Relaxed structures from a DFT study of B on Ge's site in GeO2 (P42/mnm)

They can include metastable forms and reference structures, such as a clean host or a free molecule. Learned potentials proposed many of the starting structures, and made any amorphous part.

A periodic cell (BGe31O64, charge -1), relaxed in r2SCAN:
96
Lattice="0 8.8233 -5.7402 8.8233 0 -5.7402 -8.8233 0 -5.7402" pbc="T T T"
O 0.902 7.944 -15.759
O -1.367 7.507 -14.373
Ge 0.055 8.757 -14.432
Ge 4.401 8.806 -14.339
O 0.839 3.539 -12.901
O -0.858 5.287 -12.924
Ge -2.21 6.631 -12.93
Ge 2.208 6.606 -12.916
O 0.866 7.946 -12.909
O -3.554 7.972 -12.92
O 5.25 7.964 -12.907
B -0.092 0.903 -11.48
O 1.241 1.354 -11.479
O -1.387 3.127 -11.479
Ge -4.441 4.445 -11.479
Ge -0.01 4.443 -11.479
O 1.349 5.745 -11.479
O -3.062 5.768 -11.479
O -5.73 7.45 -11.479
O 7.43 7.43 -11.479
O -1.355 7.482 -11.479
O 3.065 7.461 -11.479
Ge -4.427 8.802 -11.48
Ge 0.004 8.813 -11.479
Ge 4.406 8.813 -11.48
O -0.772 0.938 -10.233
Ge -2.235 2.229 -10.053
O 0.84 3.54 -10.057
O 3.539 5.232 -10.057
Ge 6.636 6.629 -10.088
O 5.249 7.963 -10.051
Ge 2.202 2.205 -10.022
O 5.256 3.504 -10.031
O -3.569 3.564 -10.044
O -5.277 5.282 -10.035
O -0.859 5.286 -10.035
Ge -2.21 6.631 -10.028
Ge 2.209 6.605 -10.043
Ge -6.671 6.658 -10.044
O 0.866 7.946 -10.049
O -3.553 7.973 -10.038
O -3.037 1.314 -8.634
O 1.335 1.354 -8.614
O -1.348 3.05 -8.625
O -5.765 3.064 -8.615
O 3.059 3.064 -8.603
O 7.474 3.05 -8.593
Ge -4.415 4.428 -8.608
Ge 0.004 4.406 -8.608
Ge 4.409 4.428 -8.61
O -7.46 5.716 -8.593
O 1.364 5.717 -8.626
O -3.058 5.765 -8.592
O 5.766 5.763 -8.626
O -5.727 7.444 -8.59
O 3.094 7.445 -8.629
O -1.367 7.507 -8.586
Ge 4.4 8.806 -8.619
Ge 0.055 8.756 -8.527
O -0.835 0.839 -7.218
O -5.285 0.854 -7.173
O 3.54 0.861 -7.174
Ge -6.622 2.205 -7.196
Ge -2.186 2.174 -7.181
Ge 2.197 2.205 -7.171
Ge 6.589 2.228 -7.164
O -3.567 3.504 -7.188
O 0.847 3.53 -7.175
O 5.254 3.565 -7.173
O -5.285 5.232 -7.162
O -0.863 5.238 -7.183
O 3.546 5.282 -7.183
Ge 2.152 6.658 -7.173
O 0.9 7.943 -7.199
Ge -2.187 6.628 -7.13
O -3.053 1.317 -5.739
O 1.345 1.339 -5.739
O 5.727 1.373 -5.739
O -5.785 3.018 -5.739
O -1.343 3.04 -5.739
O 3.057 3.066 -5.739
Ge -4.401 4.376 -5.74
Ge 0.004 4.421 -5.739
O -3.097 5.695 -5.739
O 1.371 5.715 -5.738
O -0.835 0.84 -4.26
O -5.285 0.854 -4.305
O 3.542 0.862 -4.304
Ge -2.186 2.174 -4.298
Ge 2.197 2.205 -4.307
O 0.846 3.529 -4.303
O -0.863 5.238 -4.295
O 1.336 1.353 -2.863
Ge 0.003 4.406 -2.87
O -3.038 1.315 -2.844
O -0.772 0.939 -1.245

A periodic cell (BGe31O64, charge +1), relaxed in r2SCAN:
96
Lattice="0 8.8233 -5.7402 8.8233 0 -5.7402 -8.8233 0 -5.7402" pbc="T T T"
O 1.291 5.847 -14.417
O -1.307 7.512 -14.394
O 2.96 7.527 -14.419
O 0.884 3.629 -12.93
O -0.86 5.292 -12.914
Ge -2.197 6.626 -12.91
Ge 2.174 6.643 -12.928
O 5.164 7.917 -12.934
O -3.542 7.967 -12.907
O 0.82 7.994 -12.92
B 0.051 0.671 -11.463
O 1.235 1.555 -11.476
O -1.333 3.075 -11.455
O 3.065 3.07 -11.476
Ge -4.344 4.349 -11.479
Ge 0.003 4.441 -11.468
Ge 4.371 4.405 -11.466
O -3.048 5.751 -11.466
O 1.325 5.792 -11.478
O -5.698 7.411 -11.455
O -1.348 7.489 -11.457
O 3.02 7.489 -11.477
O 7.268 7.452 -11.487
O -8.178 8.175 -11.454
Ge 4.406 8.802 -11.47
Ge 0.005 8.813 -11.409
O -0.69 0.825 -10.177
Ge -6.465 6.455 -10.07
Ge 6.583 6.611 -10.086
Ge -2.194 2.193 -10.039
Ge 2.206 2.249 -10.03
O -3.524 3.517 -10.022
O 5.248 3.513 -10.02
O 0.87 3.595 -10.019
O -5.196 5.196 -10.033
O 3.523 5.249 -10.017
O -0.857 5.285 -10.02
Ge -2.199 6.626 -10.017
Ge 2.198 6.618 -10.027
O 5.206 7.939 -10.02
O -3.564 7.96 -10.022
O 0.85 7.963 -9.964
Ge 4.392 0.014 -8.606
O -3.004 1.293 -8.611
O 1.335 1.291 -8.637
O -1.321 3.018 -8.603
O 3.055 3.048 -8.585
O 7.493 3.038 -8.578
O -5.749 3.053 -8.61
Ge -4.378 4.381 -8.582
Ge -0.002 4.418 -8.587
Ge 4.438 4.396 -8.609
Ge 8.801 4.421 -8.616
O -3.054 5.741 -8.595
O 1.352 5.754 -8.577
O 5.778 5.768 -8.606
O -1.357 7.499 -8.55
O 3.065 7.457 -8.583
Ge 4.394 8.816 -8.598
Ge -0.124 0.116 -8.526
O 3.538 0.862 -7.166
Ge -6.618 2.248 -7.18
Ge 2.204 2.194 -7.151
O -3.579 3.516 -7.163
O 0.856 3.523 -7.162
O 5.302 3.52 -7.178
O -0.862 5.244 -7.157
O 3.602 5.223 -7.159
O -5.313 5.268 -7.204
Ge 2.285 6.531 -7.161
O -5.288 0.853 -7.149
O -0.887 0.894 -7.098
Ge -2.23 2.22 -7.146
Ge 6.648 2.183 -7.142
Ge -2.248 6.601 -7.132
O 0.971 7.907 -7.096
Ge -4.4 0 -5.726
O -3.068 1.338 -5.713
O 1.339 1.334 -5.717
O 5.779 1.323 -5.721
O -1.361 3.057 -5.713
O 3.075 3.053 -5.725
Ge -0.014 4.392 -5.726
O -3.142 5.671 -5.735
O 1.397 5.705 -5.717
O -5.291 0.87 -4.314
O 3.547 0.861 -4.289
Ge -2.207 2.196 -4.276
Ge 2.202 2.195 -4.292
O 0.863 3.547 -4.287
O -0.877 5.252 -4.306
O -0.856 0.858 -4.241
Ge -0.03 0.01 -2.768
O -3.019 1.3 -2.825
O 1.337 1.341 -2.828
O -0.732 0.888 -1.239

A periodic cell (BGe31O64, charge +3), relaxed in r2SCAN:
96
Lattice="0 8.8233 -5.7402 8.8233 0 -5.7402 -8.8233 0 -5.7402" pbc="T T T"
O 1.327 5.814 -14.387
O -1.28 7.526 -14.405
O 2.993 7.517 -14.39
Ge -0.004 4.404 -14.342
Ge -4.408 8.811 -14.329
O 0.864 3.56 -12.902
O -0.829 5.301 -12.914
Ge -2.186 6.619 -12.89
Ge 2.184 6.651 -12.907
O -3.562 7.94 -12.896
O 5.253 7.923 -12.905
O 0.824 7.99 -12.922
B -0.053 0.838 -11.478
O 1.279 1.317 -11.466
O -1.352 3.092 -11.452
O 3.038 3.059 -11.469
Ge -4.342 4.341 -11.472
Ge 0.01 4.441 -11.464
Ge 4.382 4.43 -11.462
O -3.029 5.727 -11.469
O 1.351 5.777 -11.469
O -1.349 7.499 -11.465
O 3.037 7.499 -11.462
Ge 4.417 8.809 -11.466
O -5.85 7.5 -11.438
Ge 0.016 8.816 -11.426
O -0.72 0.86 -10.19
Ge -2.223 2.218 -10.032
Ge 2.223 2.226 -10.02
O -3.546 3.508 -10.012
O 0.854 3.533 -10.039
O 5.255 3.559 -10.038
O -5.173 5.204 -10.034
O -0.829 5.295 -10.017
O 3.569 5.298 -10.023
Ge -6.441 6.436 -10.033
Ge -2.197 6.618 -10.047
Ge 2.19 6.633 -10.019
Ge 6.613 6.573 -10.003
O -3.586 7.934 -10.037
O 5.291 7.935 -10.038
O 0.827 7.959 -9.97
Ge 4.42 0.006 -8.602
O -2.999 1.293 -8.6
O 1.349 1.28 -8.637
O -1.334 3.035 -8.597
O -5.76 3.055 -8.6
O 3.05 3.061 -8.584
O 7.47 3.072 -8.59
Ge -4.389 4.366 -8.575
Ge 0.009 4.397 -8.597
Ge 4.421 4.399 -8.608
O -3.047 5.718 -8.63
O 1.381 5.722 -8.579
O 5.793 5.756 -8.577
O -1.381 7.529 -8.581
Ge -0.107 0.141 -8.512
O 3.016 7.493 -8.547
O 3.566 0.851 -7.168
Ge -6.606 2.219 -7.175
Ge 6.609 2.23 -7.152
O 0.856 3.513 -7.162
O 5.275 3.525 -7.184
O -5.267 5.291 -7.179
O -0.828 5.281 -7.159
Ge -2.234 6.558 -7.228
O -5.267 0.863 -7.148
O -0.878 0.91 -7.096
Ge -2.231 2.226 -7.142
Ge 2.223 2.187 -7.146
O -3.565 3.553 -7.138
O 3.621 5.244 -7.142
Ge 2.288 6.489 -7.145
O 0.71 7.77 -7.103
O 0.143 7.967 -5.856
O -1.321 7.527 -5.794
Ge -4.407 0.011 -5.721
O -3.066 1.345 -5.714
O 1.363 1.322 -5.715
O 5.78 1.33 -5.723
O -1.371 3.085 -5.716
O 3.078 3.051 -5.719
Ge 0 4.365 -5.723
O 1.394 5.701 -5.693
O -3.022 5.779 -5.736
O 3.574 0.845 -4.278
O -5.268 0.879 -4.297
O -0.855 0.892 -4.276
Ge -2.217 2.218 -4.286
Ge 2.217 2.182 -4.288
O 0.858 3.526 -4.277
O -0.835 5.291 -4.307
Ge -0.066 0.066 -2.834
O -3.012 1.309 -2.838
O 1.353 1.299 -2.817
O -0.75 0.972 -1.262

A periodic cell (BGe31O64, atomic moments summing to 0.9 μB), relaxed in r2SCAN:
96
Lattice="0 8.8233 -5.7402 8.8233 0 -5.7402 -8.8233 0 -5.7402" pbc="T T T"
O 0.88 7.926 -15.771
O -1.364 7.511 -14.379
Ge 0.04 8.777 -14.42
Ge 4.406 8.815 -14.343
O 0.842 3.544 -12.902
O -0.857 5.292 -12.925
Ge -2.209 6.633 -12.924
Ge 2.203 6.613 -12.914
O -3.556 7.972 -12.92
O 0.861 7.952 -12.916
O 5.262 7.961 -12.901
B -0.099 0.941 -11.482
O 1.243 1.354 -11.48
O -1.384 3.126 -11.479
Ge -4.435 4.44 -11.479
Ge -0.009 4.448 -11.48
O -3.064 5.769 -11.48
O 1.348 5.753 -11.479
O -5.747 7.463 -11.48
O -1.354 7.487 -11.48
O 3.064 7.469 -11.48
O 7.436 7.458 -11.48
Ge -4.422 8.813 -11.48
Ge 0.002 8.818 -11.48
Ge 4.4 8.822 -11.48
O -0.773 0.942 -10.234
Ge -2.239 2.238 -10.052
O 0.842 3.544 -10.057
O 3.543 5.246 -10.055
Ge 6.625 6.61 -10.063
O 5.261 7.962 -10.059
Ge 2.207 2.215 -10.025
O 5.259 3.519 -10.036
O -3.572 3.568 -10.043
O -5.276 5.282 -10.037
O -0.857 5.292 -10.034
Ge -6.652 6.634 -10.044
Ge -2.209 6.633 -10.036
Ge 2.204 6.613 -10.045
O -3.556 7.972 -10.039
O 0.861 7.952 -10.044
O -3.038 1.32 -8.634
O 1.34 1.345 -8.625
O -5.766 3.064 -8.617
O -1.351 3.057 -8.623
O 3.058 3.065 -8.602
O 7.473 3.057 -8.596
Ge -4.417 4.425 -8.607
Ge 0.001 4.408 -8.611
Ge 4.406 4.426 -8.613
O -7.463 5.725 -8.596
O 1.36 5.725 -8.623
O -3.061 5.763 -8.604
O 5.762 5.763 -8.616
O -5.742 7.461 -8.598
O -1.364 7.511 -8.581
O 3.081 7.46 -8.621
Ge 4.406 8.815 -8.616
Ge 0.041 8.777 -8.54
O -0.84 0.847 -7.216
O -5.285 0.858 -7.172
O 3.545 0.861 -7.178
Ge -6.617 2.215 -7.194
Ge -2.19 2.181 -7.18
Ge 2.198 2.203 -7.171
Ge 6.584 2.239 -7.167
O -3.565 3.519 -7.183
O 0.848 3.533 -7.179
O 5.251 3.568 -7.176
O -5.28 5.246 -7.164
O -0.86 5.251 -7.175
O 3.547 5.282 -7.181
Ge -2.198 6.609 -7.157
Ge 2.17 6.635 -7.175
O 0.878 7.928 -7.187
O -3.054 1.325 -5.739
O 1.345 1.34 -5.74
O 5.729 1.375 -5.739
O -5.783 3.028 -5.739
O -1.343 3.044 -5.739
O 3.058 3.066 -5.74
Ge -4.406 4.386 -5.739
Ge 0.005 4.404 -5.74
O -3.082 5.716 -5.74
O 1.363 5.721 -5.739
O -0.84 0.846 -4.264
O -5.285 0.859 -4.307
O 3.544 0.86 -4.301
Ge -2.189 2.181 -4.299
Ge 2.198 2.204 -4.309
O 0.848 3.533 -4.3
O -0.86 5.251 -4.305
O 1.339 1.345 -2.855
Ge 0.001 4.408 -2.868
O -3.038 1.32 -2.845
O -0.773 0.943 -1.245

A periodic cell (BGe31O64, charge +2, atomic moments summing to 0.9 μB), relaxed in r2SCAN:
96
Lattice="0 8.8233 -5.7402 8.8233 0 -5.7402 -8.8233 0 -5.7402" pbc="T T T"
O 1.306 5.83 -14.402
O -1.301 7.517 -14.393
O 2.977 7.517 -14.404
Ge -4.42 8.813 -14.333
O 0.874 3.593 -12.915
O -0.847 5.292 -12.913
Ge -2.192 6.621 -12.898
Ge 2.178 6.644 -12.917
O 5.199 7.918 -12.917
O -3.554 7.952 -12.898
O 0.823 7.992 -12.925
B -0.009 0.723 -11.488
O 1.269 1.427 -11.472
O -1.341 3.079 -11.454
O 3.052 3.065 -11.472
Ge -4.335 4.341 -11.474
Ge 0.006 4.439 -11.465
Ge 4.376 4.418 -11.464
O -3.038 5.74 -11.462
O 1.333 5.786 -11.473
O -1.346 7.49 -11.458
O 3.025 7.492 -11.47
O 7.303 7.498 -11.475
Ge 4.406 8.806 -11.466
O -5.774 7.459 -11.441
Ge 0.012 8.813 -11.425
O -0.701 0.827 -10.192
Ge -2.204 2.202 -10.037
Ge 2.212 2.236 -10.026
O -3.527 3.514 -10.015
O 5.247 3.531 -10.028
O 0.862 3.564 -10.028
O -5.179 5.196 -10.033
O -0.845 5.287 -10.016
O 3.538 5.268 -10.018
Ge -6.448 6.435 -10.048
Ge -2.195 6.622 -10.022
Ge 2.193 6.625 -10.023
Ge 6.591 6.593 -10.047
O -3.569 7.949 -10.026
O 5.228 7.929 -10.024
O 0.84 7.967 -9.972
Ge 4.405 0.009 -8.601
O -3 1.29 -8.608
O 1.337 1.287 -8.638
O -1.323 3.022 -8.6
O -5.751 3.055 -8.605
O 3.052 3.054 -8.585
O 7.483 3.052 -8.586
Ge -4.376 4.375 -8.575
Ge 0.003 4.41 -8.588
Ge 4.43 4.396 -8.609
Ge 8.808 4.412 -8.609
O -3.046 5.737 -8.6
O 1.362 5.743 -8.575
O 5.782 5.76 -8.591
O -1.355 7.514 -8.552
O 3.045 7.472 -8.566
Ge -0.119 0.124 -8.524
O -5.279 0.856 -7.15
O 3.548 0.856 -7.166
Ge -6.611 2.235 -7.178
Ge 2.212 2.191 -7.15
O -3.573 3.529 -7.151
O 0.858 3.523 -7.16
O 5.292 3.522 -7.181
O -5.296 5.274 -7.192
O -0.842 5.271 -7.151
Ge 2.3 6.503 -7.156
Ge -2.238 6.589 -7.157
O -0.884 0.899 -7.1
Ge -2.23 2.222 -7.145
Ge 6.627 2.205 -7.149
O 3.615 5.229 -7.148
O 0.909 7.893 -7.114
O 0.454 8.099 -5.831
Ge -4.402 0.006 -5.722
O -3.069 1.342 -5.715
O 1.348 1.333 -5.718
O 5.778 1.326 -5.721
O -1.365 3.07 -5.716
O 3.08 3.052 -5.723
Ge -0.009 4.381 -5.723
O -3.099 5.705 -5.731
O 1.393 5.714 -5.707
O -5.279 0.873 -4.302
O -0.861 0.876 -4.269
O 3.555 0.855 -4.283
Ge -2.217 2.21 -4.283
Ge 2.211 2.192 -4.29
O 0.864 3.543 -4.284
O -0.859 5.271 -4.306
Ge -0.054 0.052 -2.819
O -3.017 1.304 -2.832
O 1.341 1.33 -2.829
O -0.746 0.928 -1.262

A periodic cell (BGe77O156, charge -1), relaxed in r2SCAN:
234
Lattice="0 13.235 2.8701 -13.235 0 2.8701 8.8233 4.4117 11.4803" pbc="T T T"
O -0.768 0.952 1.247
O -5.286 0.871 1.434
Ge -2.23 2.234 1.423
O -0.855 5.29 1.44
O -3.039 1.333 2.844
O -7.495 1.352 2.873
O 1.339 1.372 2.864
O -10.194 3.044 2.87
O -5.774 3.071 2.874
O -1.35 3.07 2.851
Ge -8.829 4.416 2.872
Ge -4.423 4.419 2.881
Ge -0.002 4.421 2.87
O -7.484 5.762 2.875
O -3.069 5.757 2.873
O 1.355 5.751 2.871
O -5.77 7.476 2.875
O -1.354 7.48 2.873
Ge -4.426 8.821 2.873
Ge 0.007 8.842 2.871
O -3.114 10.123 2.87
O -9.707 0.859 4.3
Ge -11.029 2.217 4.324
Ge -6.628 2.205 4.307
Ge -2.187 2.19 4.288
Ge 2.2 2.211 4.307
O -3.557 3.543 4.304
O -12.382 3.563 4.298
O -7.979 3.553 4.307
O 0.854 3.558 4.302
O -9.69 5.266 4.304
O -5.277 5.271 4.316
O -0.864 5.272 4.304
Ge -11.03 6.627 4.307
Ge -6.627 6.628 4.314
Ge -2.211 6.626 4.305
Ge 2.203 6.621 4.309
O -3.574 7.948 4.314
O 0.853 7.945 4.304
O -7.972 7.97 4.311
O -9.694 9.686 4.301
O -5.297 9.673 4.313
O -0.859 9.662 4.314
Ge -6.628 11.031 4.306
Ge -2.189 11.045 4.252
O -3.587 12.379 4.304
O 0.915 12.365 4.325
Ge 0.06 13.173 5.641
O -10.171 3.077 5.747
O -5.768 3.065 5.744
O -1.345 3.058 5.728
O 3.06 3.073 5.742
Ge -8.824 4.42 5.747
Ge -0.005 4.415 5.738
O -7.478 5.759 5.748
O -3.067 5.753 5.742
O 1.348 5.754 5.744
O -10.167 7.47 5.744
O -1.351 7.472 5.745
O 3.064 7.471 5.748
Ge -8.845 8.844 5.744
Ge -4.41 8.836 5.736
Ge 0.006 8.823 5.735
O -11.861 10.136 5.741
O -7.487 10.181 5.744
O -3.062 10.184 5.717
O -10.134 11.859 5.741
O -5.772 11.892 5.743
O -1.367 11.923 5.706
Ge -8.843 13.222 5.741
Ge -4.422 13.235 5.729
Ge -4.412 4.407 5.751
O -5.761 7.476 5.75
O 1.369 10.135 5.758
Ge -2.205 11.043 7.145
O -0.836 14.085 7.105
Ge -6.623 2.209 7.186
Ge -2.206 2.205 7.167
O -3.557 3.55 7.185
O -7.968 3.557 7.182
O 0.854 3.557 7.171
O 5.264 3.558 7.185
O -9.679 5.276 7.184
O -5.27 5.266 7.193
O -0.866 5.268 7.175
O 3.559 5.279 7.187
Ge -6.616 6.621 7.185
Ge -2.213 6.62 7.173
Ge 2.201 6.62 7.179
O -7.964 7.965 7.178
O -3.556 7.972 7.173
O 0.845 7.955 7.18
O -9.689 9.685 7.186
O -5.275 9.687 7.175
O -0.861 9.689 7.167
O 3.56 9.675 7.184
Ge -6.627 11.035 7.177
Ge 2.211 11.027 7.171
Ge -11.076 11.072 7.176
O -7.959 12.396 7.181
O -3.562 12.383 7.165
O 0.87 12.371 7.166
O -5.269 14.104 7.168
O -5.765 3.069 8.625
O -1.343 3.057 8.601
O 3.053 3.068 8.607
Ge -8.822 4.417 8.619
Ge -4.414 4.411 8.645
Ge -0.006 4.41 8.609
Ge 4.404 4.411 8.623
O 5.788 5.743 8.637
O -7.464 5.753 8.625
O -3.071 5.764 8.612
O 1.339 5.761 8.61
O -5.749 7.472 8.622
O -1.354 7.481 8.608
O 3.057 7.479 8.614
Ge -8.826 8.825 8.609
Ge -4.412 8.833 8.607
Ge -0.004 8.831 8.605
Ge 4.41 8.824 8.608
O -7.475 10.175 8.616
O -3.066 10.181 8.594
O 1.351 10.169 8.611
O -10.127 11.864 8.63
O -5.761 11.894 8.609
O -1.355 11.896 8.59
O 3.071 11.888 8.612
Ge -8.834 13.232 8.614
Ge -4.414 13.24 8.604
Ge -0.004 13.238 8.569
Ge 4.411 13.242 8.614
O -7.487 14.588 8.614
O -3.057 14.577 8.595
O 1.343 14.588 8.604
O -3.541 3.544 10.05
O 0.864 3.565 10.038
O -0.867 5.273 10.043
O 3.539 5.282 10.05
Ge -2.213 6.621 10.041
Ge 2.194 6.621 10.048
O -3.554 7.975 10.044
O 0.849 7.97 10.044
O 5.254 7.974 10.048
O -5.272 9.689 10.045
O -0.863 9.69 10.038
O 3.547 9.688 10.045
Ge -6.62 11.038 10.047
Ge -2.21 11.036 10.029
Ge 2.202 11.04 10.043
O -3.559 12.38 10.04
O 0.852 12.381 10.027
O -9.684 14.103 10.048
O -5.27 14.102 10.042
O -0.859 14.091 10.021
O 3.551 14.1 10.047
Ge 2.2 15.444 10.043
O -5.245 5.259 10.112
Ge -6.594 6.603 10.061
Ge 6.597 6.643 10.058
O -7.958 7.956 10.051
O -7.954 12.394 10.054
O 5.267 12.386 10.051
Ge -0.013 4.404 11.478
Ge 4.403 4.411 11.481
O -3.075 5.783 11.485
O 1.326 5.768 11.482
O 5.73 5.791 11.481
O -5.757 7.481 11.499
O -1.349 7.487 11.473
O 3.047 7.487 11.485
O 7.442 7.547 11.48
Ge -4.411 8.833 11.478
Ge -0.003 8.833 11.476
Ge 4.394 8.837 11.484
O -7.476 10.176 11.483
O -3.061 10.174 11.473
O 1.34 10.176 11.481
O 5.758 10.169 11.482
O -5.762 11.897 11.481
O -1.348 11.887 11.468
O 3.058 11.893 11.478
Ge -4.414 13.243 11.479
Ge 0 13.235 11.465
Ge 4.413 13.25 11.488
O -7.477 14.592 11.495
O -3.059 14.576 11.471
O 1.338 14.587 11.473
O 5.764 14.595 11.504
Ge -4.351 4.348 11.576
O -0.886 5.269 12.921
Ge -2.206 6.627 12.895
Ge 2.191 6.618 12.919
O -3.557 7.976 12.92
O 0.843 7.967 12.919
O 5.248 7.976 12.921
O -5.265 9.703 12.908
O -0.868 9.679 12.916
O 3.541 9.691 12.922
Ge -6.625 11.039 12.918
Ge -2.207 11.039 12.908
Ge 2.196 11.04 12.916
Ge 6.61 11.043 12.919
O -3.563 12.369 12.907
O 0.852 12.38 12.914
O 5.248 12.361 12.911
O -5.269 14.101 12.92
O -0.857 14.084 12.897
O 3.527 14.085 12.911
O 7.966 14.073 12.907
Ge -2.201 15.435 12.915
Ge 2.198 15.442 12.914
Ge -6.615 15.453 12.943
O 5.237 16.79 12.918
Ge 6.636 15.456 12.969
O -5.179 5.362 13.104
Ge -4.413 8.863 14.349
O -3.059 10.177 14.347
O -5.762 11.888 14.348
O -1.347 11.885 14.345
O -3.042 14.546 14.331
O 1.337 14.587 14.348
O -1.306 16.271 14.329
B -4.504 5.342 14.351
O -3.171 5.791 14.35
Ge -4.404 13.237 14.354
Ge -0.012 13.246 14.354
O -5.777 16.333 14.383
O 3.049 16.303 14.351
O 7.427 16.271 14.351
O -3.558 12.359 15.788
Ge -2.253 15.483 15.785
O -3.497 16.776 15.765
O 0.862 16.806 15.784
